Relaxed structures: LiY3Pd2Hg2

In LiY3Pd2Hg2, every Hg atom was replaced by Mg or Cd. Each began in the structure of LiY3Pd2Hg2, and the atoms and the lattice relaxed within its symmetry.

LiY3Pd2Mg2 (R-3m), held on the lattice of LiY3Pd2Hg2, relaxed in PBE (Quantum ESPRESSO):
{"group": "R-3m", "cell": {"a": 4.644, "c": 31.808}, "sites": [["Li", "3b", 0, 0, 0.5], ["Mg", "6c", 0, 0, 0.1971], ["Pd", "6c", 0, 0, 0.1064], ["Y", "3a", 0, 0, 0], ["Y", "6c", 0, 0, 0.4037]]}
